Cubic WCr2Ru from first principles

WCr2Ru was built from WMo2Ru (Fm-3m; itself made from Nb2WRu by substitution) by replacing Mo by Cr.

Method
PBE: plane-wave DFT (Quantum ESPRESSO), gave the structure
MACE-MPA-0: machine-learned potential, relaxed for itself
AM05: plane-wave DFT (VASP), relaxed for itself

Computing times, on virtual CPUs of a shared server
Method | k-points | One run
PBE (Quantum ESPRESSO) | 10×10×10 | 2.2 min on 6 CPUs
AM05 (VASP) | 10×10×10 | not given
MACE-MPA-0 | n/a | under 1 s on 1 CPU
One run is the wall time to compute the 4-atom cell from scratch, at fixed geometry with those k-points, plus any analysis of its bands, orbitals and charges, which differs between methods.

The density of states is a broadened average over interpolated bands, and can be 20% or more from the value at the Fermi level itself. PBE: This metal's phonons change too much with the k-mesh or smearing to give. The Fermi velocity is from interpolated bands, which at times puts it 10 to 20% too low. Bulk WCr2Ru was computed with parallel spins. At its relaxed geometry under PBE, the lower of two antiparallel starts ends within 15 meV per magnetic atom, so the true order is left open.

Structure
The crystal is cubic (Fm-3m). Its primitive cell in extended XYZ format, in Å:
4
Lattice="0 2.9961 2.9961 2.9961 0 2.9961 2.9961 2.9961 0" pbc="T T T"
Cr 1.498 1.498 1.498
Cr 4.494 4.494 4.494
Ru 2.996 2.996 2.996
W 0 0 0

Properties
Property | PBE | MACE-MPA-0 | AM05
Formation energy (eV/atom) | 0.191 | 0.196 | n/a
Spin moment per atom (μB) | 0.37 | n/a | 0.00
Volume per atom (Å³) | 13.45 | 13.35 | n/a
Bulk modulus (GPa) | n/a | 255 | n/a
Density of states at E_F (states/eV per atom) | 1.54 | n/a | 1.46
Mean Fermi velocity (10⁵ m/s) | 2.4 | n/a | 3.1

It has no band gap in PBE, and the states at the Fermi level are mainly Cr d and Ru d.

Stability
At 0 K, PBE finds no imaginary vibration at the zone centre. In PBE it is unstable against its elements.